Relaxed structures: PtCdSb3

In PtCdSb3, every Pt atom was replaced by Ni, Pd, Ag or Au. Each began in the structure of PtCdSb3, and the atoms and the lattice relaxed within its symmetry.

PtCdSb3 (I4mm), relaxed in rVV10 (VASP):
{"group": "I4mm", "cell": {"a": 3.894, "c": 17.164}, "sites": [["Cd", "2a", 0, 0, 0.7891], ["Pt", "2a", 0, 0, 0.1978], ["Sb", "2a", 0, 0, 0.0303], ["Sb", "2a", 0, 0, 0.3621], ["Sb", "2a", 0, 0, 0.6207]]}

NiCdSb3 (I4mm), held on the lattice of PtCdSb3, relaxed in rVV10 (VASP):
{"group": "I4mm", "cell": {"a": 3.893, "c": 17.157}, "sites": [["Cd", "2a", 0, 0, 0.7877], ["Ni", "2a", 0, 0, 0.1962], ["Sb", "2a", 0, 0, 0.0388], ["Sb", "2a", 0, 0, 0.3538], ["Sb", "2a", 0, 0, 0.6235]]}
